Relaxed structures: ScPO4

In ScPO4, a fraction x of the P atoms was replaced by As. Every composition used one cell of 12 atoms with 2 of these sites, and the atoms and the lattice relaxed.

ScAsO4 (I41/amd), relaxed in PBE:
{"group": "I4_1/amd", "origin": 2, "cell": {"a": 6.809, "c": 6.164}, "sites": [["As", "4a", 0, 0.25, 0.875], ["O", "16h", 0, 0.064, 0.6894], ["Sc", "4b", 0, 0.25, 0.375]]}
